Computed properties of HfRuIrIn (F-43m)

This crystal was modelled from HfRuIrAl (F-43m) by replacing Al by In.

We optimised the atoms and lattice with plane-wave r2SCAN in VASP, keeping the symmetry. We then ran RPA@r2SCAN (VASP) on the result. For comparison we relaxed it with PBEsol (Quantum ESPRESSO) and the machine-learned potential PET-OMAD-S.

Computing times, on virtual CPUs of a shared Intel Xeon server
Method | k-points | One run
r2SCAN (VASP) | 10×10×10 | not given
r2SCAN (GPAW) | 10×10×10 | 1.9 min on 2 CPUs
PBEsol (Quantum ESPRESSO) | 10×10×10 | not given
mBEEF (VASP) | 10×10×10 | not given
r2SCAN+rVV10 (VASP) | 10×10×10 | not given
HSE06 (VASP) | 10×10×10 | not given
HSE03 (VASP) | 6×6×6 | not given
RPA@r2SCAN (VASP) | n/a | not given
PET-OMAD-S | n/a | under 1 s on 1 CPU
PBEsol+DMFT (w2dynamics) | 16×16×16 | not given
One run is the wall time to compute the 4-atom cell from scratch, at fixed geometry with those k-points, plus any analysis of its bands, orbitals and charges, which differs between methods. HSE06 (VASP) takes its exact exchange from every second k-point along each axis. The RPA's time for a cell covers about twenty starts of its program, on the primitive cell and several k-meshes, which count as one run. DMFT's k-points and times are for primitive cells, which can have fewer atoms, and one run covers its bands and all the iterations of its loop.

The RPA's numerical error is about 5 meV per atom in a crystal with a clear gap and 15 in one without, or at times three times that, so it doesn't resolve smaller differences. The density of states is a broadened average over interpolated bands, and can be 20% or more from the value at the Fermi level itself.

{"space_group": "F-43m (No. 216)", "abc_angstrom": [6.431, 6.431, 6.431], "angles": [90, 90, 90], "sites": [["In", "4b", 0, 0, 0.5], ["Ru", "4c", 0.25, 0.25, 0.25], ["Hf", "4a", 0, 0, 0], ["Ir", "4d", 0.25, 0.25, 0.75]]}

Method | Formation energy (eV/atom) | Volume per atom (Å³) | Bulk modulus (GPa) | Density of states at E_F (states/eV per atom)
r2SCAN | −0.726 | 16.63 | n/a | 0.11
PBEsol | −0.601 | 16.33 | n/a | 0.12
RPA@r2SCAN | −0.681 | n/a | n/a | n/a
PET-OMAD-S | −0.578 | 16.37 | 204 | n/a

It has no band gap in r2SCAN, and the states at the Fermi level are mainly Ru d and Ir d. It has none in HSE06 either. Dynamical mean-field theory (PBEsol+DMFT in w2dynamics; U = 4.7 eV and J = 0.62 eV on Ru d) describes the paramagnet at 600 K. Such results depend on U and J. The paramagnet is a Fermi liquid. It has a mass enhancement of 1.1 and no large unscreened d moment.

At 0 K, PET-OMAD-S finds no imaginary vibration in a supercell of 32 atoms.